Relaxed structures from a DFT study of interstitial Ti in MoS2 (P63/mmc)

They can include metastable forms and reference structures, such as a clean host or a free molecule. Learned potentials proposed many of the starting structures, and made any amorphous part.

A periodic cell (Mo38S76Ti, atomic moments summing to 3.3 μB), relaxed in r2SCAN+rVV10:
115
Lattice="-11.1062 -8.2442 0 1.5866 -13.7404 0 -3.1732 -5.4962 12.4361" pbc="T T T"
S -7.951 -21.078 1.523
S -9.518 -18.334 1.54
S -6.357 -18.318 1.521
S -7.931 -15.586 1.539
S -4.759 -15.585 1.537
S -1.577 -15.584 1.536
S -6.345 -12.856 1.529
S -3.166 -12.855 1.528
S -9.516 -12.843 1.539
S 0.002 -12.844 1.541
S -11.106 -10.09 1.537
S -7.952 -10.107 1.499
S -4.751 -10.117 1.489
S -1.556 -10.11 1.509
S -6.366 -7.33 1.481
S -3.147 -7.338 1.495
S 0.016 -7.338 1.532
S -4.755 -4.565 1.498
S -1.571 -4.585 1.529
Mo -6.363 -9.187 3.016
Mo -3.141 -9.197 3.027
Mo -4.759 -6.395 3.015
Mo -9.521 -20.169 3.095
Mo -6.37 -20.149 3.066
Mo -7.93 -17.412 3.095
Mo -4.756 -17.42 3.082
Mo -9.512 -14.67 3.098
Mo -6.346 -14.674 3.096
Mo -3.167 -14.674 3.094
Mo 0.004 -14.672 3.098
Mo -11.1 -11.919 3.095
Mo -7.928 -11.923 3.083
Mo -4.753 -11.949 3.076
Mo -1.585 -11.926 3.089
Mo -9.515 -9.171 3.082
Mo 0.002 -9.172 3.089
Mo -1.564 -6.412 3.081
Mo -3.169 -3.68 3.084
S -7.933 -21.08 4.642
S -6.345 -18.333 4.642
S -3.171 -18.348 4.629
S -11.101 -15.582 4.648
S -4.755 -15.598 4.647
S -9.507 -12.833 4.649
S -6.343 -12.844 4.643
S -3.171 -12.849 4.649
S -11.091 -10.084 4.649
S -7.917 -10.084 4.628
S -4.757 -10.089 4.586
S -1.59 -10.09 4.636
S -3.173 -7.353 4.57
S -6.349 -7.342 4.559
S -1.58 -4.59 4.646
S -9.522 -18.333 4.65
S -7.928 -15.587 4.657
S -1.581 -15.596 4.652
S -0.002 -12.839 4.652
Ti -4.828 -8.184 6.213
S -11.11 -22.893 7.762
S -6.336 -20.15 7.797
S -9.513 -20.147 7.772
S -11.107 -17.402 7.777
S -7.928 -17.402 7.773
S -4.762 -17.393 7.779
S -1.595 -17.395 7.782
S -12.708 -14.656 7.794
S -9.531 -14.656 7.769
S -6.35 -14.642 7.769
S -3.177 -14.64 7.774
S -11.117 -11.907 7.771
S -7.939 -11.899 7.779
S -4.763 -11.886 7.793
S -1.587 -11.899 7.776
S -9.521 -9.154 7.777
S -3.182 -9.146 7.845
S -6.345 -9.143 7.866
S -4.764 -6.409 7.863
Mo -9.527 -23.808 9.323
Mo -11.109 -21.067 9.324
Mo -7.935 -21.061 9.34
Mo -12.679 -18.324 9.347
Mo -9.519 -18.312 9.326
Mo -6.348 -18.312 9.342
Mo -11.108 -15.571 9.338
Mo -7.937 -15.566 9.323
Mo -4.767 -15.564 9.328
Mo -1.585 -15.562 9.325
Mo -12.696 -12.816 9.338
Mo -9.524 -12.823 9.325
Mo -6.35 -12.818 9.337
Mo -3.174 -12.815 9.337
Mo -7.957 -10.081 9.349
Mo -3.181 -18.286 9.356
Mo -4.757 -10.1 9.406
Mo -6.38 -7.299 9.418
Mo -3.151 -7.312 9.409
S -11.108 -22.893 10.88
S -7.954 -22.898 10.895
S -12.681 -20.156 10.893
S -9.527 -20.145 10.883
S -6.383 -20.125 10.928
S -11.093 -17.404 10.895
S -7.939 -17.391 10.882
S -4.769 -17.375 10.902
S -1.582 -17.377 10.896
S -9.518 -14.651 10.882
S -6.355 -14.652 10.883
S -12.666 -14.632 10.921
S -3.172 -14.649 10.881
S -11.107 -11.898 10.879
S -7.948 -11.915 10.895
S -4.76 -11.934 10.919
S -6.37 -9.169 10.939
S -3.152 -9.168 10.941
S -4.759 -6.377 10.947

A periodic cell (Mo38S76Ti, charge -1, atomic moments summing to 0.9 μB), relaxed in r2SCAN+rVV10:
115
Lattice="-11.1062 -8.2442 0 1.5866 -13.7404 0 -3.1732 -5.4962 12.4361" pbc="T T T"
Ti -9.524 -21.994 0.486
S -7.771 -20.976 1.439
S -0.158 -12.727 1.439
S -11.101 -10.272 1.44
S -9.515 -18.321 1.586
S -6.315 -18.3 1.591
S -7.925 -15.579 1.59
S -4.755 -15.569 1.588
S -1.582 -15.572 1.587
S -9.51 -12.859 1.596
S -6.346 -12.825 1.586
S -3.2 -12.811 1.597
S -7.93 -10.078 1.588
S -4.763 -10.073 1.592
S -1.608 -10.056 1.595
S -6.313 -7.315 1.595
S -3.17 -7.33 1.602
S 0.005 -7.335 1.59
S -4.749 -4.577 1.592
S -1.587 -4.614 1.598
Mo -9.514 -20.199 3.096
Mo -7.916 -17.406 3.141
Mo -6.342 -14.653 3.147
Mo -3.176 -14.646 3.142
Mo 0.047 -14.634 3.099
Mo -7.932 -11.922 3.142
Mo -0.006 -9.16 3.144
Mo -9.559 -9.138 3.099
Mo -6.339 -9.149 3.144
Mo -3.163 -3.671 3.144
Mo -6.299 -20.125 3.166
Mo -4.743 -17.394 3.15
Mo -9.512 -14.674 3.151
Mo -11.102 -11.96 3.171
Mo -4.773 -11.902 3.151
Mo -1.627 -11.879 3.171
Mo -3.181 -9.158 3.158
Mo -4.748 -6.402 3.157
Mo -1.578 -6.426 3.158
S -7.93 -21.07 4.661
S -9.514 -18.362 4.664
S -6.334 -18.305 4.709
S -3.159 -18.309 4.712
S -11.097 -15.59 4.712
S -7.923 -15.585 4.702
S -4.749 -15.562 4.704
S -1.548 -15.55 4.663
S -9.505 -12.843 4.711
S -6.355 -12.824 4.706
S -3.188 -12.828 4.711
S 0.005 -12.827 4.663
S -11.104 -10.076 4.664
S -7.967 -10.06 4.662
S -4.773 -10.074 4.711
S -1.588 -10.065 4.714
S -6.331 -7.328 4.713
S -3.171 -7.33 4.716
S -1.594 -4.592 4.715
S -11.111 -22.898 7.775
S -9.52 -20.154 7.778
S -6.35 -20.16 7.776
S -11.103 -17.41 7.777
S -7.938 -17.408 7.777
S -4.773 -17.399 7.758
S -1.588 -17.391 7.753
S -12.682 -14.666 7.756
S -9.519 -14.665 7.776
S -6.351 -14.656 7.777
S -3.173 -14.653 7.775
S -11.097 -11.904 7.757
S -7.934 -11.909 7.778
S -4.764 -11.912 7.776
S -1.588 -11.913 7.775
S -9.523 -9.159 7.776
S -6.355 -9.162 7.779
S -3.174 -9.175 7.758
S -4.774 -6.421 7.758
Mo -9.524 -23.819 9.326
Mo -11.109 -21.069 9.333
Mo -7.935 -21.072 9.336
Mo -12.695 -18.324 9.328
Mo -9.52 -18.325 9.336
Mo -6.349 -18.326 9.327
Mo -3.177 -18.317 9.297
Mo -11.102 -15.58 9.332
Mo -7.934 -15.577 9.334
Mo -4.761 -15.574 9.326
Mo -1.59 -15.569 9.331
Mo -12.693 -12.824 9.296
Mo -9.524 -12.83 9.326
Mo -6.349 -12.828 9.334
Mo -3.177 -12.825 9.333
Mo -7.939 -10.079 9.335
Mo -4.763 -10.079 9.327
Mo -6.355 -7.334 9.335
Mo -3.174 -7.337 9.299
S -11.107 -22.9 10.89
S -7.94 -22.905 10.891
S -12.696 -20.152 10.893
S -9.522 -20.155 10.892
S -6.35 -20.152 10.893
S -11.109 -17.411 10.892
S -7.931 -17.407 10.893
S -4.756 -17.408 10.872
S -1.588 -17.438 10.877
S -9.519 -14.658 10.892
S -6.345 -14.661 10.891
S -3.179 -14.656 10.891
S -12.722 -14.641 10.876
S -11.114 -11.914 10.872
S -7.939 -11.914 10.89
S -4.761 -11.91 10.891
S -6.347 -9.166 10.89
S -3.175 -9.158 10.874
S -4.733 -6.396 10.874

A periodic cell (Mo38S76Ti, charge +1, atomic moments summing to 2.5 μB), relaxed in r2SCAN+rVV10:
115
Lattice="-11.1062 -8.2442 0 1.5866 -13.7404 0 -3.1732 -5.4962 12.4361" pbc="T T T"
Ti 0 0 0
S -9.517 -18.328 1.593
S -6.341 -18.314 1.579
S -7.931 -15.576 1.572
S -4.752 -15.562 1.572
S -1.576 -15.562 1.593
S -9.519 -12.825 1.58
S -6.354 -12.817 1.573
S -3.177 -12.817 1.579
S -7.943 -10.067 1.595
S -4.767 -10.069 1.574
S -1.589 -10.072 1.579
S -6.344 -7.322 1.58
S -3.173 -7.324 1.568
S 0.001 -7.333 1.573
S -4.752 -4.571 1.573
S -1.585 -4.579 1.58
S -7.94 -21.068 1.657
S 0.007 -12.825 1.656
S -11.106 -10.067 1.66
Mo -6.324 -20.134 3.146
Mo -7.931 -17.399 3.139
Mo -4.755 -17.395 3.128
Mo -9.517 -14.658 3.128
Mo -6.346 -14.652 3.125
Mo -3.172 -14.651 3.139
Mo -11.105 -11.93 3.149
Mo -7.933 -11.904 3.14
Mo -4.765 -11.903 3.128
Mo -1.609 -11.892 3.147
Mo -6.347 -9.156 3.14
Mo -3.175 -9.153 3.127
Mo 0.002 -9.158 3.138
Mo -4.755 -6.407 3.127
Mo -1.588 -6.411 3.127
Mo -3.172 -3.658 3.14
Mo -9.52 -20.115 3.207
Mo -0.028 -14.667 3.208
Mo -9.491 -9.172 3.209
S -7.91 -21.05 4.734
S -9.517 -18.282 4.723
S -6.333 -18.305 4.694
S -3.175 -18.319 4.685
S -11.107 -15.567 4.684
S -7.928 -15.565 4.685
S -4.764 -15.566 4.684
S -1.616 -15.584 4.722
S -9.515 -12.839 4.695
S -6.344 -12.826 4.685
S -3.19 -12.815 4.695
S -0.024 -12.806 4.735
S -11.106 -10.099 4.735
S -7.904 -10.089 4.724
S -4.757 -10.072 4.685
S -1.597 -10.061 4.694
S -6.331 -7.32 4.694
S -3.173 -7.324 4.682
S -1.591 -4.592 4.695
S -11.103 -22.889 7.741
S -6.362 -20.161 7.742
S -11.096 -17.42 7.742
S -4.789 -17.391 7.712
S -1.587 -17.382 7.701
S -12.669 -14.675 7.701
S -9.503 -14.666 7.741
S -3.178 -14.642 7.741
S -11.077 -11.897 7.714
S -6.36 -9.176 7.742
S -3.176 -9.199 7.714
S -4.783 -6.431 7.702
S -9.52 -20.157 7.754
S -7.936 -17.409 7.751
S -6.348 -14.655 7.751
S -7.929 -11.915 7.752
S -4.765 -11.916 7.752
S -1.586 -11.914 7.752
S -9.518 -9.162 7.751
Mo -3.202 -18.309 9.228
Mo -12.665 -12.813 9.228
Mo -3.173 -7.366 9.229
Mo -9.521 -23.823 9.296
Mo -11.105 -21.07 9.309
Mo -7.938 -21.074 9.309
Mo -12.695 -18.323 9.298
Mo -9.518 -18.328 9.309
Mo -6.346 -18.325 9.296
Mo -11.084 -15.589 9.289
Mo -7.928 -15.578 9.308
Mo -4.76 -15.577 9.296
Mo -1.588 -15.551 9.287
Mo -9.521 -12.83 9.298
Mo -6.347 -12.829 9.312
Mo -3.176 -12.823 9.309
Mo -7.938 -10.086 9.309
Mo -4.762 -10.082 9.297
Mo -6.369 -7.346 9.29
S -4.75 -17.414 10.842
S -1.587 -17.414 10.776
S -12.7 -14.656 10.78
S -11.117 -11.919 10.843
S -3.176 -9.153 10.844
S -4.754 -6.413 10.779
S -11.108 -22.902 10.857
S -7.941 -22.91 10.863
S -9.52 -20.157 10.868
S -6.349 -20.158 10.857
S -12.695 -20.148 10.863
S -11.104 -17.409 10.857
S -7.926 -17.412 10.863
S -9.515 -14.664 10.857
S -6.339 -14.664 10.863
S -3.174 -14.656 10.856
S -7.941 -11.918 10.864
S -4.762 -11.905 10.864
S -6.352 -9.167 10.857

A periodic cell (Mo38S76Ti, charge +3, atomic moments summing to 0.9 μB), relaxed in r2SCAN+rVV10:
115
Lattice="-11.1062 -8.2442 0 1.5866 -13.7404 0 -3.1732 -5.4962 12.4361" pbc="T T T"
Ti -0.003 -0.002 0.004
S -7.893 -21.044 1.564
S -9.513 -18.299 1.562
S -6.327 -18.299 1.563
S -7.926 -15.574 1.564
S -4.759 -15.562 1.561
S -1.602 -15.576 1.554
S -9.51 -12.847 1.561
S -6.353 -12.824 1.563
S -3.199 -12.814 1.556
S -0.027 -12.776 1.552
S -11.08 -10.118 1.556
S -7.915 -10.081 1.564
S -4.765 -10.068 1.561
S -1.601 -10.054 1.56
S -6.323 -7.32 1.562
S -3.174 -7.326 1.561
S 0 -7.333 1.56
S -4.753 -4.575 1.56
S -1.593 -4.6 1.555
Mo -9.514 -20.131 3.117
Mo -6.317 -20.131 3.115
Mo -7.923 -17.402 3.122
Mo -4.746 -17.391 3.119
Mo -9.517 -14.665 3.118
Mo -6.344 -14.651 3.12
Mo -0.003 -14.654 3.093
Mo -3.169 -14.643 3.115
Mo -11.107 -11.936 3.107
Mo -7.937 -11.906 3.12
Mo -4.77 -11.898 3.117
Mo -1.613 -11.892 3.107
Mo -9.5 -9.161 3.119
Mo -3.178 -9.152 3.119
Mo 0 -9.161 3.119
Mo -6.345 -9.149 3.122
Mo -4.749 -6.401 3.119
Mo -1.585 -6.416 3.116
Mo -3.163 -3.659 3.114
S -7.922 -21.059 4.665
S -9.516 -18.317 4.678
S -6.331 -18.312 4.679
S -3.162 -18.31 4.677
S -11.107 -15.577 4.677
S -7.928 -15.572 4.678
S -4.752 -15.562 4.676
S -1.575 -15.562 4.664
S -9.524 -12.833 4.676
S -6.351 -12.821 4.677
S -3.18 -12.813 4.675
S -0.007 -12.82 4.652
S -11.108 -10.081 4.652
S -7.931 -10.074 4.679
S -4.763 -10.07 4.678
S -1.593 -10.075 4.676
S -6.337 -7.316 4.68
S -3.171 -7.325 4.679
S -1.584 -4.585 4.676
S -11.109 -22.895 7.76
S -9.522 -20.156 7.757
S -6.356 -20.165 7.756
S -11.099 -17.406 7.76
S -7.93 -17.411 7.758
S -4.762 -17.407 7.757
S -1.584 -17.4 7.782
S -12.686 -14.662 7.783
S -9.513 -14.668 7.761
S -6.342 -14.66 7.759
S -3.169 -14.649 7.76
S -11.117 -11.919 7.771
S -7.94 -11.919 7.76
S -4.764 -11.909 7.758
S -1.586 -11.904 7.759
S -9.53 -9.17 7.759
S -6.362 -9.169 7.757
S -3.177 -9.164 7.758
S -4.771 -6.422 7.77
Mo -9.53 -23.822 9.322
Mo -11.108 -21.065 9.32
Mo -7.944 -21.08 9.316
Mo -12.692 -18.32 9.318
Mo -9.515 -18.329 9.317
Mo -6.348 -18.332 9.314
Mo -3.192 -18.32 9.317
Mo -11.08 -15.589 9.329
Mo -7.923 -15.582 9.319
Mo -4.756 -15.575 9.316
Mo -1.586 -15.546 9.329
Mo -12.69 -12.827 9.341
Mo -9.524 -12.837 9.321
Mo -6.349 -12.829 9.316
Mo -3.176 -12.816 9.318
Mo -7.947 -10.09 9.317
Mo -4.77 -10.079 9.314
Mo -3.179 -7.35 9.318
Mo -6.376 -7.35 9.321
S -11.1 -22.882 10.881
S -7.94 -22.906 10.876
S -9.519 -20.155 10.876
S -6.369 -20.161 10.873
S -12.693 -20.148 10.876
S -11.092 -17.426 10.876
S -7.928 -17.413 10.875
S -4.778 -17.4 10.872
S -1.612 -17.365 10.88
S -12.667 -14.702 10.884
S -9.494 -14.666 10.88
S -6.339 -14.657 10.873
S -3.183 -14.635 10.875
S -11.091 -11.905 10.882
S -7.934 -11.919 10.875
S -4.767 -11.907 10.872
S -6.365 -9.182 10.873
S -3.18 -9.182 10.873
S -4.799 -6.437 10.871

A periodic cell (Mo18S36Ti, charge +4), relaxed in HSE06:
55
Lattice="9.5196 0 0 4.7598 8.2442 0 0 0 12.4361" pbc="T T T"
Ti 9.518 0.003 0.013
S 1.625 0.94 1.498
S 4.758 0.916 1.537
S 7.891 0.946 1.489
S 3.168 3.669 1.534
S 6.353 3.672 1.522
S 9.523 3.698 1.533
S 4.763 6.367 1.492
S 7.959 6.406 1.535
S 11.084 6.405 1.538
Mo 6.332 1.843 3.05
Mo 9.513 1.845 3.03
Mo 6.353 7.32 3.033
Mo 12.682 7.325 3.033
Mo 3.18 1.839 3.054
Mo 4.759 4.562 3.05
Mo 7.926 4.578 3.07
Mo 11.106 4.58 3.076
Mo 9.517 7.332 3.077
S 1.577 0.916 4.569
S 4.763 0.935 4.606
S 7.939 0.919 4.57
S 3.186 3.664 4.606
S 6.337 3.661 4.605
S 9.517 3.651 4.598
S 4.761 6.42 4.57
S 7.917 6.422 4.601
S 11.125 6.427 4.602
S 3.155 1.818 7.825
S 6.361 1.823 7.827
S 4.762 4.591 7.829
S 7.943 4.584 7.827
S 11.091 4.581 7.825
S 9.516 7.307 7.826
S 9.518 1.827 7.858
S 6.342 7.324 7.858
S 12.699 7.327 7.859
Mo 1.598 0.919 9.392
Mo 4.762 0.911 9.352
Mo 7.926 0.924 9.393
Mo 3.172 3.665 9.353
Mo 6.353 3.666 9.358
Mo 9.519 3.681 9.382
Mo 4.766 6.399 9.394
Mo 7.946 6.401 9.382
Mo 11.099 6.405 9.377
S 3.193 1.839 10.889
S 6.32 1.838 10.893
S 9.517 1.868 10.937
S 4.756 4.548 10.894
S 7.925 4.572 10.908
S 11.111 4.575 10.896
S 6.379 7.303 10.939
S 9.521 7.328 10.894
S 12.662 7.307 10.931

A periodic cell (Mo18S36Ti, charge +3, net moment 1 μB), relaxed in HSE06:
55
Lattice="9.5196 0 0 4.7598 8.2442 0 0 0 12.4361" pbc="T T T"
Ti 14.276 8.243 0
S 1.612 0.931 1.59
S 4.754 0.916 1.584
S 7.913 0.955 1.569
S 3.167 3.667 1.582
S 6.347 3.67 1.574
S 9.519 3.685 1.587
S 4.783 6.383 1.575
S 7.946 6.409 1.589
S 11.091 6.409 1.585
Mo 3.182 1.841 3.113
Mo 6.327 1.841 3.104
Mo 9.516 1.848 3.116
Mo 4.755 4.561 3.105
Mo 7.925 4.578 3.122
Mo 11.104 4.58 3.122
Mo 6.357 7.32 3.122
Mo 9.516 7.33 3.123
Mo 12.684 7.326 3.097
S 1.591 0.924 4.645
S 7.927 0.919 4.633
S 4.754 6.41 4.636
S 4.763 0.928 4.655
S 3.18 3.667 4.656
S 6.333 3.66 4.653
S 9.518 3.666 4.657
S 7.932 6.413 4.661
S 11.12 6.424 4.65
S 3.159 1.821 7.779
S 6.347 1.831 7.769
S 9.525 1.835 7.793
S 4.761 4.578 7.772
S 7.946 4.585 7.777
S 11.098 4.577 7.774
S 6.353 7.325 7.795
S 9.516 7.315 7.775
S 12.688 7.32 7.784
Mo 1.596 0.919 9.331
Mo 4.763 0.914 9.306
Mo 7.922 0.924 9.307
Mo 3.175 3.664 9.307
Mo 6.354 3.666 9.307
Mo 9.524 3.682 9.325
Mo 4.764 6.396 9.313
Mo 7.952 6.403 9.326
Mo 11.097 6.403 9.317
S 3.188 1.835 10.844
S 6.333 1.835 10.84
S 4.76 4.56 10.842
S 11.112 4.577 10.848
S 9.525 7.328 10.846
S 12.667 7.313 10.839
S 9.497 1.859 10.854
S 7.931 4.575 10.856
S 6.364 7.291 10.86

A periodic cell (Mo18S36Ti, charge +2, net moment 2 μB), relaxed in HSE06:
55
Lattice="9.5196 0 0 4.7598 8.2442 0 0 0 12.4361" pbc="T T T"
S 1.609 0.931 1.648
S 4.76 0.921 1.621
S 7.91 0.932 1.644
S 3.174 3.669 1.619
S 6.347 3.669 1.613
S 9.52 3.673 1.623
S 4.761 6.392 1.646
S 7.937 6.415 1.624
S 11.105 6.416 1.625
Mo 3.185 1.843 3.153
Mo 6.329 1.844 3.152
Mo 9.515 1.846 3.17
Mo 4.758 4.564 3.152
Mo 7.928 4.58 3.154
Mo 11.103 4.58 3.156
Mo 6.355 7.321 3.172
Mo 9.516 7.33 3.156
Mo 12.677 7.322 3.173
S 1.597 0.927 4.691
S 4.762 0.925 4.692
S 7.923 0.927 4.692
S 3.178 3.668 4.692
S 6.342 3.666 4.691
S 9.519 3.673 4.693
S 4.76 6.404 4.693
S 7.938 6.412 4.695
S 11.102 6.413 4.696
S 3.177 1.831 7.734
S 6.341 1.833 7.734
S 9.519 1.841 7.737
S 4.76 4.572 7.737
S 7.936 4.579 7.738
S 11.101 4.577 7.738
S 6.356 7.317 7.738
S 9.517 7.319 7.738
S 12.682 7.317 7.739
Mo 1.602 0.922 9.257
Mo 4.763 0.915 9.273
Mo 7.924 0.923 9.257
Mo 3.176 3.664 9.274
Mo 6.351 3.664 9.275
Mo 9.521 3.681 9.278
Mo 4.764 6.398 9.26
Mo 7.95 6.4 9.278
Mo 11.093 6.402 9.276
S 3.174 1.828 10.804
S 6.342 1.829 10.806
S 9.518 1.853 10.784
S 4.759 4.571 10.807
S 7.932 4.575 10.816
S 11.105 4.575 10.81
S 6.368 7.312 10.786
S 9.519 7.323 10.809
S 12.669 7.313 10.781
Ti -0.001 0 12.433

A periodic cell (Mo18S36Ti, charge +1, net moment 3 μB), relaxed in HSE06:
55
Lattice="9.5196 0 0 4.7598 8.2442 0 0 0 12.4361" pbc="T T T"
S 4.759 0.92 1.631
S 3.172 3.667 1.63
S 6.349 3.67 1.624
S 9.518 3.665 1.639
S 7.933 6.415 1.639
S 11.105 6.415 1.641
S 1.581 0.92 1.676
S 7.941 0.922 1.682
S 4.764 6.428 1.688
Mo 3.187 1.842 3.168
Mo 6.328 1.842 3.161
Mo 9.522 1.857 3.208
Mo 4.757 4.563 3.16
Mo 7.929 4.579 3.169
Mo 11.098 4.577 3.169
Mo 6.376 7.323 3.211
Mo 9.513 7.326 3.17
Mo 12.654 7.317 3.211
S 1.608 0.933 4.724
S 4.764 0.923 4.701
S 7.917 0.934 4.719
S 3.18 3.669 4.701
S 6.341 3.665 4.699
S 9.519 3.686 4.717
S 4.762 6.399 4.714
S 7.952 6.402 4.722
S 11.083 6.401 4.721
S 3.196 1.843 7.708
S 6.327 1.842 7.708
S 9.517 1.845 7.716
S 4.76 4.558 7.713
S 7.937 4.579 7.73
S 11.099 4.575 7.729
S 6.361 7.31 7.711
S 9.515 7.321 7.729
S 12.671 7.311 7.706
Mo 1.625 0.927 9.219
Mo 7.902 0.921 9.218
Mo 4.757 6.387 9.222
Mo 4.766 0.918 9.259
Mo 3.181 3.667 9.26
Mo 6.349 3.665 9.261
Mo 9.521 3.681 9.27
Mo 7.951 6.402 9.268
Mo 11.092 6.403 9.261
S 9.515 1.816 10.742
S 6.338 7.322 10.747
S 3.174 1.829 10.788
S 6.346 1.829 10.791
S 4.761 4.579 10.79
S 7.93 4.574 10.805
S 11.107 4.577 10.8
S 9.52 7.325 10.798
S 12.697 7.324 10.753
Ti -0.001 0 12.433

A periodic cell (Mo18S36Ti, net moment 4 μB), relaxed in HSE06:
55
Lattice="9.5196 0 0 4.7598 8.2442 0 0 0 12.4361" pbc="T T T"
S 6.357 3.698 1.433
S 7.919 6.385 1.447
S 1.593 0.906 1.47
S 4.776 0.891 1.474
S 7.933 0.894 1.473
S 3.188 3.638 1.475
S 9.523 3.636 1.476
S 4.782 6.383 1.458
S 11.117 6.351 1.453
Mo 3.168 1.817 3.006
Mo 9.533 1.814 3.008
Mo 6.351 1.919 2.974
Mo 11.113 4.529 3.007
Mo 4.782 4.565 3.007
Mo 7.926 4.572 3.005
Mo 9.507 7.241 2.967
Mo 6.351 7.309 3.003
Mo 12.707 7.251 2.972
S 1.596 0.902 4.539
S 4.777 0.876 4.475
S 7.934 0.881 4.492
S 3.192 3.639 4.544
S 9.52 3.639 4.538
S 4.772 6.393 4.537
S 7.936 6.397 4.541
S 11.116 6.368 4.509
S 6.359 3.685 4.568
Ti 6.323 0.003 6.172
S 3.16 1.838 7.799
S 6.362 1.849 7.84
S 9.524 1.83 7.809
S 11.108 4.549 7.786
S 4.757 4.58 7.801
S 7.941 4.589 7.807
S 6.359 7.325 7.808
S 12.708 7.342 7.847
S 9.542 7.347 7.868
Mo 1.594 0.921 9.343
Mo 3.163 3.657 9.338
Mo 6.352 3.692 9.338
Mo 9.534 3.661 9.342
Mo 4.782 6.406 9.337
Mo 7.936 6.41 9.341
Mo 4.735 0.991 9.376
Mo 7.963 0.954 9.375
Mo 11.145 6.326 9.37
S 3.15 1.847 10.898
S 9.539 1.84 10.894
S 6.358 1.863 10.89
S 11.111 4.538 10.904
S 4.76 4.583 10.87
S 7.939 4.59 10.874
S 6.358 7.321 10.875
S 9.543 7.338 10.869
S 12.712 7.33 10.879

A periodic cell (Mo18S36Ti, charge -1, net moment 3 μB), relaxed in HSE06:
55
Lattice="9.5196 0 0 4.7598 8.2442 0 0 0 12.4361" pbc="T T T"
Ti 0.011 0.007 0.513
S 1.76 1.016 1.506
S 7.782 1.004 1.508
S 4.762 6.238 1.522
S 9.528 3.664 1.635
S 7.946 6.418 1.631
S 11.084 6.399 1.634
S 4.769 0.947 1.687
S 3.195 3.658 1.681
S 6.337 3.66 1.67
Mo 9.544 1.779 3.119
Mo 12.702 7.332 3.113
Mo 6.324 7.364 3.117
Mo 3.201 1.852 3.24
Mo 6.322 1.862 3.241
Mo 4.767 4.542 3.237
Mo 7.922 4.578 3.178
Mo 11.104 4.574 3.175
Mo 9.516 7.331 3.173
S 1.577 0.906 4.693
S 7.962 0.901 4.672
S 9.514 3.623 4.676
S 4.763 6.445 4.671
S 7.899 6.431 4.678
S 11.132 6.428 4.68
S 4.767 0.891 4.76
S 3.151 3.681 4.76
S 6.371 3.68 4.758
S 3.174 1.834 7.81
S 6.337 1.84 7.808
S 9.523 1.85 7.824
S 4.76 4.57 7.805
S 7.939 4.588 7.823
S 11.099 4.592 7.828
S 6.361 7.325 7.826
S 9.526 7.312 7.824
S 12.68 7.319 7.809
Mo 1.598 0.924 9.341
Mo 4.764 0.908 9.341
Mo 7.924 0.919 9.328
Mo 3.175 3.672 9.343
Mo 6.355 3.676 9.342
Mo 4.76 6.398 9.329
Mo 9.518 3.696 9.362
Mo 7.954 6.405 9.365
Mo 11.105 6.413 9.367
S 3.179 1.835 10.867
S 6.342 1.837 10.86
S 9.514 1.799 10.884
S 4.76 4.572 10.865
S 7.924 4.578 10.893
S 11.114 4.578 10.889
S 6.317 7.341 10.88
S 9.522 7.335 10.892
S 12.726 7.345 10.886

A periodic cell (Mo18S36Ti, charge -2, net moment 4 μB), relaxed in HSE06:
55
Lattice="9.5196 0 0 4.7598 8.2442 0 0 0 12.4361" pbc="T T T"
Ti 0.004 0.006 0.365
S 1.78 0.992 1.448
S 7.768 0.999 1.451
S 4.757 6.265 1.472
S 7.961 6.421 1.548
S 4.784 0.961 1.63
S 3.182 3.664 1.625
S 6.309 3.668 1.608
S 9.506 3.657 1.571
S 11.075 6.394 1.558
Mo 9.596 1.733 3.03
Mo 12.685 7.336 3.039
Mo 6.356 7.362 3.039
Mo 7.883 4.604 3.108
Mo 11.083 4.574 3.105
Mo 9.52 7.332 3.105
Mo 3.2 1.84 3.174
Mo 6.307 1.896 3.195
Mo 4.755 4.548 3.184
S 1.595 0.887 4.638
S 7.971 0.914 4.591
S 9.486 3.6 4.589
S 7.908 6.441 4.617
S 11.129 6.426 4.61
S 4.76 6.463 4.596
S 4.768 0.895 4.701
S 3.128 3.684 4.693
S 6.361 3.704 4.709
S 3.209 1.852 7.743
S 6.314 1.85 7.741
S 4.759 4.539 7.744
S 9.519 1.818 7.816
S 7.94 4.578 7.802
S 11.094 4.583 7.801
S 6.338 7.324 7.814
S 9.52 7.311 7.801
S 12.697 7.328 7.806
Mo 4.766 0.939 9.31
Mo 1.695 0.972 9.306
Mo 7.835 0.972 9.302
Mo 3.194 3.656 9.312
Mo 6.326 3.651 9.313
Mo 9.521 3.672 9.337
Mo 4.761 6.298 9.302
Mo 7.942 6.404 9.336
Mo 11.103 6.408 9.337
S 9.516 1.781 10.824
S 6.302 7.337 10.829
S 12.729 7.344 10.836
S 3.215 1.853 10.871
S 6.307 1.85 10.872
S 4.758 4.537 10.872
S 7.921 4.568 10.858
S 11.111 4.572 10.856
S 9.519 7.333 10.854

A periodic cell (Mo18S36Ti, net moment 2 μB), relaxed in HSE06:
55
Lattice="9.5196 0 0 4.7598 8.2442 0 0 0 12.4361" pbc="T T T"
Ti 0.032 0.023 0.495
S 1.761 1.014 1.526
S 7.788 0.99 1.537
S 4.754 6.251 1.539
S 9.527 3.668 1.63
S 7.95 6.414 1.625
S 11.08 6.398 1.629
S 4.768 0.947 1.686
S 3.197 3.66 1.679
S 6.336 3.659 1.667
Mo 9.536 1.789 3.12
Mo 12.692 7.331 3.114
Mo 6.333 7.357 3.116
Mo 3.201 1.854 3.237
Mo 6.321 1.859 3.237
Mo 4.767 4.541 3.234
Mo 7.924 4.576 3.176
Mo 11.103 4.575 3.172
Mo 9.516 7.325 3.171
S 1.575 0.905 4.687
S 7.96 0.902 4.673
S 9.515 3.626 4.676
S 4.764 6.447 4.667
S 7.902 6.427 4.676
S 11.129 6.424 4.679
S 4.766 0.89 4.757
S 3.153 3.684 4.757
S 6.373 3.681 4.757
S 3.173 1.83 7.804
S 6.342 1.835 7.802
S 9.521 1.845 7.816
S 4.759 4.574 7.801
S 7.945 4.59 7.826
S 11.098 4.589 7.824
S 6.355 7.325 7.815
S 9.521 7.314 7.823
S 12.68 7.322 7.805
Mo 1.593 0.92 9.341
Mo 4.763 0.916 9.342
Mo 7.929 0.915 9.33
Mo 3.174 3.667 9.342
Mo 6.353 3.669 9.343
Mo 4.757 6.41 9.329
Mo 9.527 3.676 9.366
Mo 7.94 6.42 9.367
Mo 11.111 6.418 9.363
S 3.177 1.833 10.878
S 6.346 1.832 10.872
S 9.514 1.806 10.886
S 4.759 4.576 10.87
S 7.925 4.578 10.892
S 11.116 4.579 10.894
S 6.318 7.337 10.888
S 9.522 7.337 10.896
S 12.718 7.342 10.886
